Relaxed structures: AgGaSeTe

In AgGaSeTe, a fraction x of the Se atoms was replaced by S. Every composition used one cell of 8 atoms with 2 of these sites, and the atoms and the lattice relaxed.

AgGaSeTe (I212121), relaxed in vdW-DF3-opt2 (Quantum ESPRESSO):
{"group": "I2_12_12_1", "cell": {"a": 6.084, "b": 6.283, "c": 11.637}, "sites": [["Ag", "4c", 0, 0.25, 0.6086], ["Ga", "4c", 0, 0.25, 0.1195], ["Se", "4b", 0.25, 0.0335, 0], ["Te", "4a", 0.2414, 0.5, 0.25]]}

AgGaSeTe (I212121), relaxed in LDA (VASP):
{"group": "I2_12_12_1", "cell": {"a": 5.955, "b": 6.106, "c": 11.516}, "sites": [["Ag", "4c", 0, 0.25, 0.6108], ["Ga", "4c", 0, 0.25, 0.1187], ["Se", "4b", 0.25, 0.0284, 0], ["Te", "4a", 0.2429, 0.5, 0.25]]}

AgGaSeTe (I212121), relaxed in r2SCAN+SOC (our DFT code):
{"group": "I2_12_12_1", "cell": {"a": 6.097, "b": 6.306, "c": 11.529}, "sites": [["Ag", "4c", 0, 0.25, 0.6102], ["Ga", "4c", 0, 0.25, 0.1186], ["Se", "4b", 0.25, 0.0378, 0], ["Te", "4a", 0.2363, 0.5, 0.25]]}

AgGaSeTe (I212121), relaxed in WC (SIESTA):
{"group": "I2_12_12_1", "cell": {"a": 6.029, "b": 6.289, "c": 11.639}, "sites": [["Ag", "4c", 0, 0.25, 0.6062], ["Ga", "4c", 0, 0.25, 0.1214], ["Se", "4b", 0.25, 0.034, 0], ["Te", "4a", 0.2455, 0.5, 0.25]]}

Ag2Ga2SeSTe2 (C2), relaxed in PBEsol (our DFT code):
{"group": "C2", "cell": {"a": 12.769, "b": 6.179, "c": 5.892, "beta": 117.42}, "sites": [["Ag", "4c", 0.1, 0.7491, 0.8029], ["Ga", "4c", 0.1182, 0.2514, 0.3672], ["S", "2b", 0, 0.4469, 0.5], ["Se", "2a", 0, 0.0213, 0], ["Te", "4c", 0.2423, 0.5154, 0.2439]]}

Ag2Ga2SeSTe2 (C2), relaxed in r2SCAN (our DFT code):
{"group": "C2", "cell": {"a": 12.76, "b": 6.304, "c": 5.978, "beta": 117.76}, "sites": [["Ag", "4c", 0.1008, 0.7468, 0.8106], ["Ga", "4c", 0.1175, 0.2526, 0.3686], ["S", "2b", 0, 0.4435, 0.5], ["Se", "2a", 0, 0.0329, 0], ["Te", "4c", 0.2437, 0.5124, 0.2524]]}

Ag2Ga2SeSTe2 (C2), relaxed in vdW-DF3-opt2 (Quantum ESPRESSO):
{"group": "C2", "cell": {"a": 12.78, "b": 6.284, "c": 5.947, "beta": 117.67}, "sites": [["Ag", "4c", 0.0967, 0.2476, 0.9076], ["Ga", "4c", 0.1194, 0.7508, 0.3737], ["S", "2a", 0, 0.562, 0], ["Se", "2b", 0, 0.9809, 0.5], ["Te", "4c", 0.2393, 0.4801, 0.7387]]}

Ag2Ga2SeSTe2 (C2), relaxed in LDA (VASP):
{"group": "C2", "cell": {"a": 12.63, "b": 6.115, "c": 5.817, "beta": 117.24}, "sites": [["Ag", "4c", 0.0986, 0.2485, 0.9009], ["Ga", "4c", 0.1186, 0.7494, 0.3706], ["S", "2a", 0, 0.555, 0], ["Se", "2b", 0, 0.9829, 0.5], ["Te", "4c", 0.2411, 0.4831, 0.7422]]}

Ag2Ga2SeSTe2 (C2), relaxed in r2SCAN+SOC (our DFT code):
{"group": "C2", "cell": {"a": 12.769, "b": 6.3, "c": 5.974, "beta": 117.73}, "sites": [["Ag", "4c", 0.1004, 0.7471, 0.8094], ["Ga", "4c", 0.1175, 0.2525, 0.3686], ["S", "2b", 0, 0.4433, 0.5], ["Se", "2a", 0, 0.0324, 0], ["Te", "4c", 0.2435, 0.5126, 0.2518]]}

Ag2Ga2SeSTe2 (C2), relaxed in WC (SIESTA):
{"group": "C2", "cell": {"a": 12.778, "b": 6.265, "c": 5.9, "beta": 117.41}, "sites": [["Ag", "4c", 0.0951, 0.248, 0.9067], ["Ga", "4c", 0.1204, 0.7502, 0.3745], ["S", "2a", 0, 0.5609, 0], ["Se", "2b", 0, 0.9822, 0.5], ["Te", "4c", 0.2397, 0.4802, 0.7425]]}

AgGaSTe (I212121), relaxed in vdW-DF3-opt2 (Quantum ESPRESSO):
{"group": "I2_12_12_1", "cell": {"a": 5.811, "b": 6.267, "c": 11.284}, "sites": [["Ag", "4c", 0, 0.25, 0.5896], ["Ga", "4c", 0, 0.25, 0.1177], ["S", "4b", 0.25, 0.0478, 0], ["Te", "4a", 0.2475, 0.5, 0.75]]}

AgGaSTe (I212121), relaxed in LDA (VASP):
{"group": "I2_12_12_1", "cell": {"a": 5.713, "b": 6.066, "c": 11.193}, "sites": [["Ag", "4c", 0, 0.25, 0.5937], ["Ga", "4c", 0, 0.25, 0.1161], ["S", "4b", 0.25, 0.0414, 0], ["Te", "4a", 0.2477, 0.5, 0.75]]}
